Relaxed structures: CrGaO3

Biaxial strain was applied to CrGaO3 in the (0001) plane. Positive strain is tensile. The atoms and the rest of the lattice relaxed, so that the only stress is the imposed one.

CrGaO3 (R32), +0.75% biaxial strain in the (0001) plane, spin-polarized, relaxed in PBEsol (VASP):
{"group": "R32", "cell": {"a": 5.034, "c": 13.236}, "sites": [["Cr", "6c", 0, 0, 0.0993], ["Ga", "6c", 0, 0, 0.3961], ["O", "9d", 0, 0.696, 0], ["O", "9e", 0, 0.3068, 0.5]]}

CrGaO3 (R32), +1.5% biaxial strain in the (0001) plane, spin-polarized, relaxed in PBEsol (VASP):
{"group": "R32", "cell": {"a": 5.072, "c": 13.136}, "sites": [["Cr", "6c", 0, 0, 0.0997], ["Ga", "6c", 0, 0, 0.3956], ["O", "9d", 0, 0.6965, 0], ["O", "9e", 0, 0.3064, 0.5]]}

CrGaO3 (R32), +2.25% biaxial strain in the (0001) plane, spin-polarized, relaxed in PBEsol (VASP):
{"group": "R32", "cell": {"a": 5.109, "c": 13.038}, "sites": [["Cr", "6c", 0, 0, 0.1], ["Ga", "6c", 0, 0, 0.395], ["O", "9d", 0, 0.6971, 0], ["O", "9e", 0, 0.3061, 0.5]]}

CrGaO3 (R32), +2.25% biaxial strain in the (0001) plane, other dimensions held, spin-polarized, relaxed in PBEsol (VASP):
{"group": "R32", "cell": {"a": 5.109, "c": 13.337}, "sites": [["Cr", "6c", 0, 0, 0.0994], ["Ga", "6c", 0, 0, 0.3961], ["O", "9d", 0, 0.6976, 0], ["O", "9e", 0, 0.3061, 0.5]]}
